Crystal record: Li3Co2NbO6 (C2/m)

Li3Co2NbO6 was derived from Li3Co2VO6 (C2/m; itself made from LiCoO2 by substitution) by replacing V by Nb.

PBEsol: plane-wave DFT (VASP), gave the structure
MACE-MPA-0: machine-learned potential, relaxed for itself

Computing times, on virtual CPUs of a shared server
Method | k-points | One run
PBEsol (VASP) | 10×7×10 | 3.3 min on 12 CPUs
MACE-MPA-0 | n/a | under 1 s on 1 CPU
One run is the wall time to compute the 12-atom cell from scratch, at fixed geometry with those k-points, plus any analysis of its bands, orbitals and charges, which differs between methods.

A machine-learned potential finds that this structure, once disturbed, distorts and gains at least 7 meV per atom. PBEsol often misses the gap of magnetic compounds like this one. Bulk Li3Co2NbO6 was computed with parallel spins. At its relaxed geometry under PBEsol, one antiparallel start ends about 315 meV per magnetic atom higher, and no other order was tried.

data_Li3Co2NbO6
_symmetry_space_group_name_H-M 'C2/m'
_symmetry_Int_Tables_number 12
_cell_length_a 15.048
_cell_length_b 2.981
_cell_length_c 5.205
_cell_angle_alpha 90
_cell_angle_beta 108.96
_cell_angle_gamma 90
loop_
_atom_site_label
_atom_site_fract_x
_atom_site_fract_y
_atom_site_fract_z
Li1 0.6766 0 0.0168
Li2 0 0 0
O1 0.2518 0 0.247
O2 0.0772 0 0.7349
O3 0.5817 0 0.2743
Nb1 0 0.5 0.5
Co1 0.182 0 0.502

Property | Method and value
Formation energy (eV/atom) | PBEsol gives −1.832
Spin moment per atom (μB) | PBEsol gives 0.52
Volume per atom (Å³) | PBEsol gives 9.20, MACE-MPA-0 gives 9.98
Bulk modulus (GPa) | MACE-MPA-0 gives 108

It has no band gap in PBEsol, and the states at the Fermi level are mainly Co d and Nb d.

At 0 K, MACE-MPA-0 finds it unstable, with imaginary vibration at the zone centre (down to 48i cm⁻¹).